Relaxed structures: ZrSnS3Se

A uniaxial stress strained ZrSnS3Se along [1-100]. Positive strain is tensile. The atoms and the rest of the lattice relaxed, so that the only stress is the imposed one.

ZrSnS3Se (P3m1), -1.5% uniaxial strain along [1-100], relaxed in PBE+D3(BJ) (VASP):
{"group": "Cm", "cell": {"a": 6.277, "b": 3.692, "c": 11.671, "beta": 90.22}, "sites": [["S", "2a", 0.1671, 0.5, 0.6287], ["S", "2a", 0.3329, 0, 0.3749], ["S", "2a", 0.3342, 0, 0.8696], ["Se", "2a", 0.1663, 0.5, 0.1336], ["Sn", "2a", 0, 0, 0.5019], ["Zr", "2a", 0.4995, 0.5, 0.9914]]}

ZrSnS3Se (P3m1), -0.75% uniaxial strain along [1-100], relaxed in PBE+D3(BJ) (VASP):
{"group": "Cm", "cell": {"a": 6.325, "b": 3.686, "c": 11.652, "beta": 90.1}, "sites": [["S", "2a", 0.1669, 0.5, 0.6285], ["S", "2a", 0.3331, 0, 0.3749], ["S", "2a", 0.3338, 0, 0.8699], ["Se", "2a", 0.1665, 0.5, 0.1336], ["Sn", "2a", 0, 0, 0.5018], ["Zr", "2a", 0.4997, 0.5, 0.9914]]}

ZrSnS3Se (P3m1), +0.75% uniaxial strain along [1-100], relaxed in PBE+D3(BJ) (VASP):
{"group": "Cm", "cell": {"a": 6.42, "b": 3.673, "c": 11.61, "beta": 90.09}, "sites": [["S", "2a", 0.1665, 0.5, 0.375], ["S", "2a", 0.1671, 0.5, 0.8704], ["S", "2a", 0.3336, 0, 0.6282], ["Se", "2a", 0.3331, 0, 0.1333], ["Sn", "2a", 0, 0, 0.5016], ["Zr", "2a", 0.4998, 0.5, 0.9914]]}

ZrSnS3Se (P3m1), +1.5% uniaxial strain along [1-100], relaxed in PBE+D3(BJ) (VASP):
{"group": "Cm", "cell": {"a": 6.468, "b": 3.668, "c": 11.588, "beta": 90.16}, "sites": [["S", "2a", 0.1663, 0.5, 0.375], ["S", "2a", 0.1675, 0.5, 0.8707], ["S", "2a", 0.3338, 0, 0.628], ["Se", "2a", 0.3327, 0, 0.1332], ["Sn", "2a", 0.0001, 0, 0.5016], ["Zr", "2a", 0.4996, 0.5, 0.9914]]}

ZrSnS3Se (P3m1), +1.5% uniaxial strain along [1-100], other dimensions held, relaxed in PBE+D3(BJ) (VASP):
{"group": "Cm", "cell": {"a": 6.468, "b": 3.679, "c": 11.632, "beta": 90.0}, "sites": [["S", "2a", 0.1667, 0.5, 0.3756], ["S", "2a", 0.1679, 0.5, 0.8714], ["S", "2a", 0.3333, 0, 0.6275], ["Se", "2a", 0.3324, 0, 0.1326], ["Sn", "2a", 0.5, 0.5, 0.5016], ["Zr", "2a", 0.4997, 0.5, 0.9915]]}
